Relaxed structures: HfSnSSe3

Biaxial strain was applied to HfSnSSe3 in the (0001) plane. Positive strain is tensile. The atoms and the rest of the lattice relaxed, so that the only stress is the imposed one.

HfSnSSe3 (P3m1), -3% biaxial strain in the (0001) plane, relaxed in PBE+D3(BJ) (VASP):
{"group": "P3m1", "cell": {"a": 3.63, "c": 12.248}, "sites": [["Hf", "1a", 0, 0, 0.9922], ["S", "1b", "1/3", "2/3", 0.8765], ["Se", "1b", "1/3", "2/3", 0.3661], ["Se", "1c", "2/3", "1/3", 0.1264], ["Se", "1c", "2/3", "1/3", 0.6372], ["Sn", "1a", 0, 0, 0.5017]]}

HfSnSSe3 (P3m1), -1.5% biaxial strain in the (0001) plane, relaxed in PBE+D3(BJ) (VASP):
{"group": "P3m1", "cell": {"a": 3.686, "c": 12.158}, "sites": [["Hf", "1a", 0, 0, 0.9921], ["S", "1b", "1/3", "2/3", 0.8779], ["Se", "1b", "1/3", "2/3", 0.3665], ["Se", "1c", "2/3", "1/3", 0.1255], ["Se", "1c", "2/3", "1/3", 0.6365], ["Sn", "1a", 0, 0, 0.5016]]}

HfSnSSe3 (P3m1), +1.5% biaxial strain in the (0001) plane, relaxed in PBE+D3(BJ) (VASP):
{"group": "P3m1", "cell": {"a": 3.798, "c": 11.954}, "sites": [["Hf", "1a", 0, 0, 0.9919], ["S", "1b", "1/3", "2/3", 0.8806], ["Se", "1b", "1/3", "2/3", 0.367], ["Se", "1c", "2/3", "1/3", 0.1237], ["Se", "1c", "2/3", "1/3", 0.6355], ["Sn", "1a", 0, 0, 0.5013]]}

HfSnSSe3 (P3m1), +3% biaxial strain in the (0001) plane, relaxed in PBE+D3(BJ) (VASP):
{"group": "P3m1", "cell": {"a": 3.854, "c": 11.838}, "sites": [["Hf", "1a", 0, 0, 0.9917], ["S", "1b", "1/3", "2/3", 0.8821], ["Se", "1b", "1/3", "2/3", 0.3671], ["Se", "1c", "2/3", "1/3", 0.1228], ["Se", "1c", "2/3", "1/3", 0.6352], ["Sn", "1a", 0, 0, 0.5011]]}

HfSnSSe3 (P3m1), +3% biaxial strain in the (0001) plane, other dimensions held, relaxed in PBE+D3(BJ) (VASP) (doubtful):
{"group": "P3m1", "cell": {"a": 3.854, "c": 12.044}, "sites": [["Hf", "1a", 0, 0, 0.9921], ["S", "1b", "1/3", "2/3", 0.884], ["Se", "1b", "1/3", "2/3", 0.3688], ["Se", "1c", "2/3", "1/3", 0.1212], ["Se", "1c", "2/3", "1/3", 0.633], ["Sn", "1a", 0, 0, 0.5008]]}
